Relaxed structures: Hf2MoPt

In Hf2MoPt, every Mo atom was replaced by V, Nb or W. Each began in the structure of Hf2MoPt, and the atoms and the lattice relaxed within its symmetry.

Hf2MoPt (Fm-3m), relaxed in WC (Quantum ESPRESSO):
{"group": "Fm-3m", "cell": {"a": 6.549}, "sites": [["Hf", "8c", 0.25, 0.25, 0.25], ["Mo", "4a", 0, 0, 0], ["Pt", "4b", 0, 0, 0.5]]}

Hf2MoPt (Fm-3m), relaxed in r2SCAN+D3(BJ) (our DFT code):
{"group": "Fm-3m", "cell": {"a": 6.549}, "sites": [["Hf", "8c", 0.25, 0.25, 0.25], ["Mo", "4a", 0, 0, 0], ["Pt", "4b", 0, 0, 0.5]]}

Hf2MoPt (Fm-3m), relaxed in rMS-RPBEl (VASP):
{"group": "Fm-3m", "cell": {"a": 6.556}, "sites": [["Hf", "8c", 0.25, 0.25, 0.25], ["Mo", "4a", 0, 0, 0], ["Pt", "4b", 0, 0, 0.5]]}

Hf2VPt (Fm-3m), spin-polarized, relaxed in r2SCAN (our DFT code):
{"group": "Fm-3m", "cell": {"a": 6.58}, "sites": [["Hf", "8c", 0.25, 0.25, 0.25], ["Pt", "4b", 0, 0, 0.5], ["V", "4a", 0, 0, 0]]}

Hf2VPt (Fm-3m), spin-polarized, relaxed in PBEsol (our DFT code):
{"group": "Fm-3m", "cell": {"a": 6.501}, "sites": [["Hf", "8c", 0.25, 0.25, 0.25], ["Pt", "4b", 0, 0, 0.5], ["V", "4a", 0, 0, 0]]}

Hf2VPt (Fm-3m), spin-polarized, relaxed in WC (Quantum ESPRESSO):
{"group": "Fm-3m", "cell": {"a": 6.52}, "sites": [["Hf", "8c", 0.25, 0.25, 0.25], ["Pt", "4b", 0, 0, 0.5], ["V", "4a", 0, 0, 0]]}

Hf2VPt (Fm-3m), spin-polarized, relaxed in r2SCAN+D3(BJ) (our DFT code):
{"group": "Fm-3m", "cell": {"a": 6.545}, "sites": [["Hf", "8c", 0.25, 0.25, 0.25], ["Pt", "4b", 0, 0, 0.5], ["V", "4a", 0, 0, 0]]}

Hf2VPt (Fm-3m), spin-polarized, relaxed in rMS-RPBEl (VASP):
{"group": "Fm-3m", "cell": {"a": 6.555}, "sites": [["Hf", "8c", 0.25, 0.25, 0.25], ["Pt", "4b", 0, 0, 0.5], ["V", "4a", 0, 0, 0]]}

Hf2NbPt (Fm-3m), relaxed in PBEsol (our DFT code):
{"group": "Fm-3m", "cell": {"a": 6.59}, "sites": [["Hf", "8c", 0.25, 0.25, 0.25], ["Nb", "4a", 0, 0, 0], ["Pt", "4b", 0, 0, 0.5]]}

Hf2NbPt (Fm-3m), relaxed in WC (Quantum ESPRESSO):
{"group": "Fm-3m", "cell": {"a": 6.607}, "sites": [["Hf", "8c", 0.25, 0.25, 0.25], ["Nb", "4a", 0, 0, 0], ["Pt", "4b", 0, 0, 0.5]]}

Hf2NbPt (Fm-3m), relaxed in r2SCAN+D3(BJ) (our DFT code):
{"group": "Fm-3m", "cell": {"a": 6.608}, "sites": [["Hf", "8c", 0.25, 0.25, 0.25], ["Nb", "4a", 0, 0, 0], ["Pt", "4b", 0, 0, 0.5]]}

Hf2NbPt (Fm-3m), relaxed in rMS-RPBEl (VASP):
{"group": "Fm-3m", "cell": {"a": 6.616}, "sites": [["Hf", "8c", 0.25, 0.25, 0.25], ["Nb", "4a", 0, 0, 0], ["Pt", "4b", 0, 0, 0.5]]}

Hf2WPt (Fm-3m), relaxed in PBEsol (our DFT code):
{"group": "Fm-3m", "cell": {"a": 6.548}, "sites": [["Hf", "8c", 0.25, 0.25, 0.25], ["Pt", "4b", 0, 0, 0.5], ["W", "4a", 0, 0, 0]]}

Hf2WPt (Fm-3m), relaxed in WC (Quantum ESPRESSO):
{"group": "Fm-3m", "cell": {"a": 6.565}, "sites": [["Hf", "8c", 0.25, 0.25, 0.25], ["Pt", "4b", 0, 0, 0.5], ["W", "4a", 0, 0, 0]]}

Hf2WPt (Fm-3m), relaxed in r2SCAN+D3(BJ) (our DFT code):
{"group": "Fm-3m", "cell": {"a": 6.565}, "sites": [["Hf", "8c", 0.25, 0.25, 0.25], ["Pt", "4b", 0, 0, 0.5], ["W", "4a", 0, 0, 0]]}

Hf2WPt (Fm-3m), relaxed in rMS-RPBEl (VASP):
{"group": "Fm-3m", "cell": {"a": 6.566}, "sites": [["Hf", "8c", 0.25, 0.25, 0.25], ["Pt", "4b", 0, 0, 0.5], ["W", "4a", 0, 0, 0]]}
